Relaxed structures: ZrSi3S8

The Zr and Si atoms of ZrSi3S8 were arranged in different patterns on the sites that they share. All patterns used one cell of 24 atoms with 8 of these sites, and the atoms and the lattice relaxed.

ZrSi3S8 (C2/m), relaxed in r2SCAN+D3(BJ):
{"group": "C2/m", "cell": {"a": 11.685, "b": 6.779, "c": 8.274, "beta": 134.74}, "sites": [["S", "4i", 0.2048, 0.5, 0.6428], ["S", "4i", 0.2238, 0, 0.6679], ["S", "8j", 0.0284, 0.268, 0.8211], ["Si", "2b", 0, 0.5, 0], ["Si", "4f", 0.25, 0.25, 0.5], ["Zr", "2a", 0, 0, 0]]}

ZrSi3S8 (C2/m), relaxed in rVV10:
{"group": "C2/m", "cell": {"a": 11.671, "b": 6.88, "c": 8.329, "beta": 134.22}, "sites": [["S", "4i", 0.2039, 0.5, 0.6439], ["S", "4i", 0.222, 0, 0.6683], ["S", "8j", 0.0304, 0.2673, 0.8216], ["Si", "2b", 0, 0.5, 0], ["Si", "4f", 0.25, 0.25, 0.5], ["Zr", "2a", 0, 0, 0]]}

ZrSi3S8 (P2/m), relaxed in r2SCAN+D3(BJ):
{"group": "P2/m", "cell": {"a": 5.905, "b": 3.357, "c": 11.67, "beta": 90.37}, "sites": [["S", "2m", 0.3325, 0, 0.3903], ["S", "2m", 0.3578, 0, 0.8827], ["S", "2n", 0.1665, 0.5, 0.6107], ["S", "2n", 0.1911, 0.5, 0.1264], ["Si", "1c", 0, 0, 0.5], ["Si", "1e", 0.5, 0.5, 0], ["Si", "1h", 0.5, 0.5, 0.5], ["Zr", "1a", 0, 0, 0]]}

ZrSi3S8 (P2/m), relaxed in rVV10:
{"group": "P2/m", "cell": {"a": 6.002, "b": 3.401, "c": 11.652, "beta": 90.54}, "sites": [["S", "2m", 0.3323, 0, 0.3884], ["S", "2m", 0.3558, 0, 0.881], ["S", "2n", 0.1663, 0.5, 0.6129], ["S", "2n", 0.1903, 0.5, 0.1282], ["Si", "1c", 0, 0, 0.5], ["Si", "1e", 0.5, 0.5, 0], ["Si", "1h", 0.5, 0.5, 0.5], ["Zr", "1a", 0, 0, 0]]}
